Relaxed structures: Ta2Ti3C5

One point defect at a time was put into Ta2Ti3C5: C vacancy (next to 6 Ti); C vacancy (next to 3 Ta and 3 Ti); Ti vacancy (site 2 of 2). The perfect cell has 40 atoms. Its lattice was held, and the atoms relaxed.

A neutral C vacancy (next to 6 Ti) in Ta2Ti3C5 (R-3m), 40-atom cell, relaxed in r2SCAN:
{"group": "R3m", "cell": {"a": 6.214, "c": 37.897}, "sites": [["C", "3a", 0, 0, 0.0002], ["C", "3a", 0, 0, 0.4015], ["C", "3a", 0, 0, 0.5979], ["C", "3a", 0, 0, 0.8012], ["C", "9b", 0.0003, 0.5001, 0.4013], ["C", "9b", 0.0004, 0.5002, 0.0001], ["C", "9b", 0.0025, 0.5012, 0.801], ["C", "9b", 0.1668, 0.3337, 0.5327], ["C", "9b", 0.1675, 0.335, 0.9316], ["Ta", "3a", 0, 0, 0.2978], ["Ta", "3a", 0, 0, 0.7016], ["Ta", "9b", 0.1667, 0.3334, 0.0348], ["Ta", "9b", 0.1673, 0.3346, 0.632], ["Ti", "3a", 0, 0, 0.1026], ["Ti", "3a", 0, 0, 0.5004], ["Ti", "3a", 0, 0, 0.8975], ["Ti", "9b", 0.003, 0.5015, 0.1013], ["Ti", "9b", 0.0129, 0.5064, 0.4987], ["Ti", "9b", 0.1736, 0.3473, 0.2331]]}

A neutral C vacancy (next to 6 Ti) in Ta2Ti3C5 (R-3m), 40-atom cell, relaxed in PBEsol:
{"group": "R3m", "cell": {"a": 6.175, "c": 37.616}, "sites": [["C", "3a", 0, 0, 0.0982], ["C", "3a", 0, 0, 0.4998], ["C", "3a", 0, 0, 0.6988], ["C", "3a", 0, 0, 0.9023], ["C", "9b", 0.0002, 0.5001, 0.3007], ["C", "9b", 0.0015, 0.5008, 0.9022], ["C", "9b", 0.1668, 0.3335, 0.4316], ["C", "9b", 0.1669, 0.3338, 0.8333], ["C", "9b", 0.1678, 0.3356, 0.0322], ["Ta", "3a", 0, 0, 0.2023], ["Ta", "3a", 0, 0, 0.7983], ["Ta", "9b", 0.0001, 0.5, 0.7984], ["Ta", "9b", 0.0011, 0.5006, 0.2014], ["Ti", "3a", 0, 0, 0.3974], ["Ti", "3a", 0, 0, 0.6025], ["Ti", "3a", 0, 0, 0.9997], ["Ti", "9b", 0.0134, 0.5067, 0.6004], ["Ti", "9b", 0.168, 0.336, 0.7319], ["Ti", "9b", 0.1729, 0.3458, 0.3346]]}

A neutral C vacancy (next to 3 Ta and 3 Ti) in Ta2Ti3C5 (R-3m), 40-atom cell, relaxed in r2SCAN:
{"group": "R3m", "cell": {"a": 6.214, "c": 37.897}, "sites": [["C", "3a", 0, 0, 0.2002], ["C", "3a", 0, 0, 0.4012], ["C", "3a", 0, 0, 0.8008], ["C", "3a", 0, 0, 0.9994], ["C", "9b", 0.0005, 0.5002, 0.8005], ["C", "9b", 0.0007, 0.5003, 0.4013], ["C", "9b", 0.0021, 0.5011, 0.1999], ["C", "9b", 0.1667, 0.3334, 0.3334], ["C", "9b", 0.1669, 0.3338, 0.9318], ["Ta", "3a", 0, 0, 0.2976], ["Ta", "3a", 0, 0, 0.7016], ["Ta", "9b", 0.1672, 0.3344, 0.0341], ["Ta", "9b", 0.1704, 0.3409, 0.6332], ["Ti", "3a", 0, 0, 0.1021], ["Ti", "3a", 0, 0, 0.501], ["Ti", "3a", 0, 0, 0.8985], ["Ti", "9b", 0.0007, 0.5004, 0.1021], ["Ti", "9b", 0.0025, 0.5013, 0.4997], ["Ti", "9b", 0.0117, 0.5059, 0.8974]]}

A neutral C vacancy (next to 3 Ta and 3 Ti) in Ta2Ti3C5 (R-3m), 40-atom cell, relaxed in PBEsol:
{"group": "R3m", "cell": {"a": 6.175, "c": 37.616}, "sites": [["C", "3a", 0, 0, 0.0984], ["C", "3a", 0, 0, 0.3], ["C", "3a", 0, 0, 0.5007], ["C", "3a", 0, 0, 0.6992], ["C", "9b", 0.0001, 0.5001, 0.5], ["C", "9b", 0.0002, 0.5001, 0.9019], ["C", "9b", 0.1668, 0.3337, 0.0327], ["C", "9b", 0.1669, 0.3339, 0.4317], ["C", "9b", 0.1677, 0.3353, 0.6335], ["Ta", "3a", 0, 0, 0.2024], ["Ta", "3a", 0, 0, 0.7984], ["Ta", "9b", 0.0008, 0.5004, 0.7991], ["Ta", "9b", 0.0072, 0.5036, 0.2003], ["Ti", "3a", 0, 0, 0.3979], ["Ti", "3a", 0, 0, 0.6016], ["Ti", "3a", 0, 0, 0.9991], ["Ti", "9b", 0.1669, 0.3338, 0.7312], ["Ti", "9b", 0.1678, 0.3356, 0.3336], ["Ti", "9b", 0.1724, 0.3448, 0.936]]}

A neutral Ti vacancy (site 2 of 2) in Ta2Ti3C5 (R-3m), 40-atom cell, relaxed in r2SCAN:
{"group": "R3m", "cell": {"a": 6.214, "c": 37.897}, "sites": [["C", "3a", 0, 0, 0.0982], ["C", "3a", 0, 0, 0.3012], ["C", "3a", 0, 0, 0.4998], ["C", "3a", 0, 0, 0.7], ["C", "3a", 0, 0, 0.9012], ["C", "9b", 0.0004, 0.5002, 0.9013], ["C", "9b", 0.0009, 0.5005, 0.3001], ["C", "9b", 0.0109, 0.5055, 0.6986], ["C", "9b", 0.1675, 0.3349, 0.8336], ["C", "9b", 0.1695, 0.3391, 0.4337], ["Ta", "3a", 0, 0, 0.2013], ["Ta", "3a", 0, 0, 0.7983], ["Ta", "9b", 0.1667, 0.3334, 0.5349], ["Ta", "9b", 0.1694, 0.3388, 0.1303], ["Ti", "3a", 0, 0, 0.6027], ["Ti", "3a", 0, 0, 0.9996], ["Ti", "9b", 0.0057, 0.5029, 0.0014], ["Ti", "9b", 0.1667, 0.3334, 0.9355], ["Ti", "9b", 0.1689, 0.3378, 0.7306]]}

A neutral Ti vacancy (site 2 of 2) in Ta2Ti3C5 (R-3m), 40-atom cell, relaxed in PBEsol:
{"group": "R3m", "cell": {"a": 6.175, "c": 37.616}, "sites": [["C", "3a", 0, 0, 0.0001], ["C", "3a", 0, 0, 0.1988], ["C", "3a", 0, 0, 0.4022], ["C", "3a", 0, 0, 0.5984], ["C", "3a", 0, 0, 0.8002], ["C", "9b", 0.001, 0.5005, 0.9999], ["C", "9b", 0.0044, 0.5022, 0.4005], ["C", "9b", 0.1668, 0.3337, 0.9316], ["C", "9b", 0.1669, 0.3338, 0.5329], ["C", "9b", 0.1711, 0.3422, 0.1346], ["Ta", "3a", 0, 0, 0.2988], ["Ta", "3a", 0, 0, 0.7016], ["Ta", "9b", 0.0001, 0.5, 0.2984], ["Ta", "9b", 0.0045, 0.5023, 0.703], ["Ti", "3a", 0, 0, 0.5003], ["Ti", "3a", 0, 0, 0.8974], ["Ti", "9b", 0.0005, 0.5002, 0.8978], ["Ti", "9b", 0.0033, 0.5016, 0.1025], ["Ti", "9b", 0.169, 0.3381, 0.8321]]}
